Ta3Nb4CN6 (I4mm)

The starting structure is that of NbN (Fm-3m), with 3/7 of the Nb replaced by Ta and 1/7 of the N replaced by C in one ordered arrangement.

We optimised the atoms and lattice with plane-wave r2SCAN in our DFT code, keeping the symmetry. For comparison we relaxed it with PBEsol (our DFT code), the machine-learned potential MACE-MPA-0 and the hybrid HSE12 (our DFT code).

Computing times, on virtual CPUs of a shared AMD EPYC server
Method | k-points | One run
r2SCAN (our DFT code) | 9×9×9 | 1.9 min on 2 CPUs
r2SCAN (VASP) | 9×9×9 | not given
PBEsol (our DFT code) | 9×9×9 | 1.8 min on 1 CPU
r2SCAN+SOC (our DFT code) | 9×9×9 | 93 s on 6 CPUs
HSE12 (our DFT code) | 9×9×9 | 86 s on 16 CPUs
HSE06 (our DFT code) | 9×9×9 | 68 s on 16 CPUs
MACE-MPA-0 | n/a | under 1 s on 1 CPU
PBEsol+DMFT (w2dynamics) | 12×12×12 | not given
One run is the wall time to compute the 14-atom cell from scratch, at fixed geometry with those k-points, plus any analysis of its bands, orbitals and charges, which differs between methods. DMFT's k-points and times are for primitive cells, which can have fewer atoms, and one run covers its bands and all the iterations of its loop.

The formation energy's elemental references include diamond-cubic C. HSE12 tends to make a metal's bands too wide and its moments too large, so a GGA is often nearer to measurement. HSE12 is a refit of the screened hybrid HSE06, with more exact exchange. The density of states is a broadened average over interpolated bands, and can be 20% or more from the value at the Fermi level itself.

The crystal is tetragonal (I4mm). Its primitive cell in fractional coordinates:
a, b, c = 3.097, 3.097, 15.914 Å; α, β, γ = 95.58°, 84.42°, 90°
C 0.2848 0.7152 0.4304
N 0.0045 0.9955 0.9911
N 0.4242 0.5758 0.1516
N 0.8585 0.1415 0.283
N 0.7132 0.2868 0.5736
N 0.1487 0.8513 0.7025
N 0.566 0.434 0.868
Nb 0.9323 0.0677 0.1355
Nb 0.3528 0.6472 0.2945
Nb 0.6378 0.3622 0.7245
Nb 0.0768 0.9232 0.8464
Ta 0.7871 0.2129 0.4258
Ta 0.2183 0.7817 0.5635
Ta 0.4951 0.5049 0.0098

Property | r2SCAN | PBEsol | MACE-MPA-0 | HSE12
Formation energy (eV/atom) | −1.061 | −1.086 | −0.919 | n/a
Bulk modulus (GPa) | n/a | 336 | 306 | n/a
Density of states within 0.4 eV of E_F (states/eV per atom) | 0.40 | 0.41 | n/a | 0.32

At 0 K, PBEsol finds no imaginary vibration at the zone centre.